Relaxed structures: Pd5Au4Ag2

In Pd5Au4Ag2, one Ag atom in 6 was replaced by Li, Cu or Pt. All runs used one cell of 33 atoms, in which the atoms and the lattice relaxed.

Pd5Au4Ag2 (P-1), relaxed in PBEsol:
{"group": "P-1", "cell": {"a": 4.867, "b": 4.889, "c": 7.429, "alpha": 89.75, "beta": 83.78, "gamma": 80.33}, "sites": [["Ag", "2i", 0.0921, 0.8153, 0.6358], ["Au", "2i", 0.1829, 0.6357, 0.2707], ["Au", "2i", 0.4592, 0.091, 0.1821], ["Pd", "1a", 0, 0, 0], ["Pd", "2i", 0.2706, 0.4523, 0.9104], ["Pd", "2i", 0.3644, 0.2728, 0.5468]]}

Li substituting for Ag in Pd5Au4Ag2 (P-1), 1 in 6, relaxed in r2SCAN:
33
Lattice="-5.7449 -4.8473 -0.002 -0.0355 -4.9763 7.4247 -3.2536 4.7548 7.4405" pbc="T T T"
Au -4.096 -1.779 2.047
Ag -5.75 -3.986 2.705
Pd -1.674 -1.369 3.379
Pd -3.299 -3.568 4.066
Pd -2.453 1.26 4.069
Ag -4.946 -5.815 4.723
Li -4.091 -0.986 4.764
Au -0.85 -3.167 5.418
Au -5.729 -3.134 5.412
Au -2.514 -5.391 6.068
Au -6.542 -0.525 6.068
Au -1.716 -0.535 6.053
Pd -3.31 -2.747 6.745
Pd -4.138 -7.623 6.755
Pd -2.454 2.091 6.761
Pd -4.941 -4.96 7.427
Pd -4.097 -0.11 7.42
Pd -6.574 -7.159 8.091
Pd -5.73 -2.304 8.094
Pd -4.894 2.553 8.106
Au -7.364 -4.539 8.782
Au -2.464 -4.55 8.782
Au -6.523 0.328 8.792
Au -8.191 -1.897 9.443
Au -3.286 -1.913 9.439
Ag -4.101 0.755 10.145
Ag -4.932 -4.122 10.152
Pd -6.562 -6.332 10.804
Pd -5.742 -1.486 10.806
Pd -7.38 -3.698 11.498
Ag -3.28 -1.083 12.158
Au -4.924 -3.308 12.846
Pd -9.032 -5.069 14.859

Li substituting for Ag in Pd5Au4Ag2 (P-1), 1 in 6, relaxed in PBEsol:
33
Lattice="-5.6892 -4.7928 -0.0035 -0.0302 -4.9239 7.3629 -3.2212 4.7027 7.3749" pbc="T T T"
Au -4.057 -1.762 2.026
Ag -5.693 -3.944 2.681
Pd -1.657 -1.355 3.349
Pd -3.262 -3.53 4.031
Pd -2.424 1.247 4.034
Ag -4.895 -5.75 4.681
Li -4.05 -0.965 4.713
Au -5.672 -3.102 5.363
Au -0.838 -3.133 5.369
Au -2.483 -5.332 6.017
Au -6.478 -0.517 6.015
Au -1.689 -0.529 6.004
Pd -4.096 -7.537 6.698
Pd -3.276 -2.715 6.689
Pd -2.43 2.072 6.704
Pd -4.889 -4.907 7.364
Pd -4.055 -0.109 7.356
Pd -6.505 -7.086 8.02
Pd -5.67 -2.283 8.023
Pd -4.843 2.521 8.033
Au -7.29 -4.489 8.706
Au -2.438 -4.502 8.708
Au -6.46 0.323 8.714
Au -8.11 -1.876 9.363
Au -3.251 -1.893 9.361
Ag -4.879 -4.081 10.067
Ag -4.058 0.743 10.057
Pd -6.499 -6.265 10.71
Pd -5.686 -1.47 10.711
Pd -7.301 -3.658 11.398
Ag -3.245 -1.07 12.053
Au -4.872 -3.27 12.734
Pd -3.25 -0.222 14.734

Cu substituting for Ag in Pd5Au4Ag2 (P-1), 1 in 6, relaxed in r2SCAN:
33
Lattice="-5.7385 -4.8415 0.0002 -0.0351 -4.9742 7.4241 -3.2523 4.7485 7.4368" pbc="T T T"
Au -4.094 -1.773 2.051
Ag -5.753 -3.988 2.701
Pd -1.69 -1.366 3.382
Pd -3.303 -3.548 4.071
Pd -2.464 1.238 4.066
Ag -4.943 -5.807 4.724
Cu -4.079 -0.985 4.744
Au -0.841 -3.171 5.417
Au -5.727 -3.13 5.412
Au -2.507 -5.391 6.06
Au -6.526 -0.524 6.067
Au -1.709 -0.533 6.051
Pd -3.311 -2.734 6.733
Pd -4.13 -7.612 6.765
Pd -2.447 2.095 6.768
Pd -4.941 -4.955 7.423
Pd -8.978 -0.095 7.428
Pd -4.092 -0.122 7.404
Pd -6.565 -7.153 8.091
Pd -5.727 -2.312 8.113
Pd -4.89 2.549 8.101
Au -7.358 -4.538 8.787
Au -2.462 -4.541 8.758
Au -6.517 0.325 8.792
Au -8.193 -1.895 9.45
Au -3.277 -1.915 9.441
Ag -4.102 0.75 10.138
Ag -4.927 -4.129 10.161
Pd -6.544 -6.331 10.818
Pd -5.74 -1.479 10.806
Pd -7.381 -3.69 11.497
Ag -3.272 -1.092 12.153
Au -4.918 -3.314 12.842

Cu substituting for Ag in Pd5Au4Ag2 (P-1), 1 in 6, relaxed in PBEsol:
33
Lattice="-5.6839 -4.7871 -0.0018 -0.0289 -4.9222 7.3619 -3.22 4.6967 7.3705" pbc="T T T"
Au -4.055 -1.756 2.03
Ag -5.696 -3.946 2.677
Pd -1.671 -1.352 3.352
Pd -3.265 -3.512 4.035
Pd -2.435 1.227 4.031
Ag -4.891 -5.742 4.681
Cu -4.041 -0.967 4.698
Au -5.669 -3.097 5.362
Au -0.829 -3.138 5.369
Au -2.477 -5.333 6.01
Au -6.463 -0.517 6.013
Au -1.683 -0.527 6.002
Pd -4.088 -7.527 6.707
Pd -3.276 -2.704 6.677
Pd -2.424 2.075 6.709
Pd -4.05 -0.119 7.341
Pd -4.889 -4.902 7.359
Pd -8.892 -0.092 7.36
Pd -6.496 -7.08 8.019
Pd -5.667 -2.289 8.038
Pd -4.84 2.517 8.027
Au -7.285 -4.489 8.709
Au -2.435 -4.494 8.685
Au -6.455 0.321 8.712
Au -8.112 -1.874 9.367
Au -3.243 -1.895 9.362
Ag -4.059 0.739 10.049
Ag -4.874 -4.086 10.072
Pd -6.482 -6.264 10.721
Pd -5.683 -1.464 10.71
Pd -7.302 -3.651 11.397
Ag -3.236 -1.078 12.048
Au -4.864 -3.277 12.728

Pt substituting for Ag in Pd5Au4Ag2 (P-1), 1 in 6, relaxed in r2SCAN:
33
Lattice="-5.7512 -4.8491 -0.003 -0.028 -4.9856 7.4375 -3.255 4.7555 7.4445" pbc="T T T"
Au -4.102 -1.789 2.022
Ag -5.763 -4 2.701
Pd -1.675 -1.376 3.376
Pd -3.295 -3.578 4.071
Pd -2.462 1.247 4.066
Ag -4.942 -5.822 4.729
Pt -4.092 -0.974 4.733
Au -5.751 -3.156 5.426
Au -0.829 -3.184 5.43
Au -2.504 -5.405 6.073
Au -6.558 -0.519 6.081
Au -1.671 -0.531 6.078
Pd -4.136 -7.626 6.777
Pd -3.306 -2.756 6.758
Pd -2.45 2.109 6.786
Pd -4.943 -4.97 7.434
Pd -8.992 -0.094 7.435
Pd -4.093 -0.118 7.425
Pd -6.572 -7.172 8.101
Pd -5.738 -2.321 8.132
Pd -4.889 2.554 8.11
Au -7.369 -4.546 8.797
Au -2.456 -4.549 8.768
Au -6.522 0.32 8.8
Au -8.204 -1.897 9.462
Au -3.279 -1.916 9.455
Ag -4.102 0.748 10.149
Ag -4.939 -4.124 10.156
Pd -6.573 -6.352 10.822
Pd -5.747 -1.479 10.817
Pd -7.396 -3.695 11.506
Ag -3.273 -1.095 12.169
Au -4.93 -3.296 12.864

Pt substituting for Ag in Pd5Au4Ag2 (P-1), 1 in 6, relaxed in PBEsol:
33
Lattice="-5.6944 -4.7946 -0.0021 -0.0247 -4.9345 7.3761 -3.2258 4.7043 7.38" pbc="T T T"
Au -4.063 -1.769 2.005
Ag -5.704 -3.958 2.68
Pd -1.658 -1.361 3.348
Pd -3.26 -3.54 4.036
Pd -2.436 1.236 4.033
Ag -4.891 -5.758 4.689
Pt -4.049 -0.96 4.693
Au -0.819 -3.151 5.381
Au -5.694 -3.123 5.378
Au -2.476 -5.346 6.024
Au -6.496 -0.513 6.03
Au -1.649 -0.527 6.03
Pd -4.095 -7.541 6.721
Pd -3.274 -2.725 6.702
Pd -2.431 2.087 6.727
Pd -4.891 -4.917 7.373
Pd -8.909 -0.091 7.372
Pd -4.053 -0.115 7.362
Pd -6.505 -7.099 8.035
Pd -4.843 2.523 8.039
Pd -5.68 -2.298 8.058
Au -7.299 -4.497 8.724
Au -2.433 -4.503 8.699
Au -6.462 0.317 8.724
Au -8.124 -1.877 9.382
Au -3.248 -1.896 9.377
Ag -4.889 -4.08 10.071
Ag -4.061 0.738 10.063
Pd -6.509 -6.285 10.732
Pd -5.693 -1.464 10.724
Pd -7.319 -3.656 11.41
Ag -3.242 -1.082 12.066
Au -4.883 -3.259 12.754
